PtCoNi2B2 (Fmm2)

This crystal was built from FeCoNi2B2 (Fmm2; itself made from FeNiB by substitution) by replacing Fe by Pt.

How was it computed?
GPAW relaxed the cell in PBE, with GPAW's PBE PAW data sets, plane waves to 650 eV, Gaussian smearing of 0.1 eV. A copy was also relaxed with the machine-learned potential PET-OMat-S and rVV10 (VASP).

Computing times, on virtual CPUs of a shared server
Method | k-points | One run
PBE (GPAW) | 11×11×11 | 3.5 min on 8 CPUs
rVV10 (VASP) | 11×11×11 | not given
MS2 (VASP) | 11×11×11 | not given
PET-OMat-S | n/a | under 1 s on 1 CPU
One run is the wall time to compute the 6-atom cell from scratch, at fixed geometry with those k-points, plus any analysis of its bands, orbitals and charges, which differs between methods.

The density of states is a broadened average over interpolated bands, and can be 20% or more from the value at the Fermi level itself. The spins were started parallel, and another order may lie lower.

Where are the atoms?
The crystal is orthorhombic (Fmm2). Its primitive cell in extended XYZ format, in Å:
6
Lattice="0 3.619 3.6561 2.2094 0 3.6561 2.2094 3.619 0" pbc="T T T"
B 1.105 1.81 1.77
B 3.314 5.429 5.426
Pt 2.209 3.619 2.467
Co 2.209 3.619 4.934
Ni 2.209 1.242 3.67
Ni 2.209 5.996 3.67

What does the calculation predict?
Property | PBE | PET-OMat-S | rVV10
Formation energy (eV/atom) | −0.174 | −0.183 | −0.113
Spin moment per atom (μB) | 0.17 | n/a | 0.16
Volume per atom (Å³) | 9.74 | 9.67 | 9.89
Bulk modulus (GPa) | n/a | 256 | n/a
Density of states at E_F (states/eV per atom) | 0.63 | n/a | 0.66

It has no band gap in PBE, and the states at the Fermi level are mainly Ni d and Co d.

What is known of its stability?
At 0 K, PET-OMat-S finds a vibration that is very soft or unstable.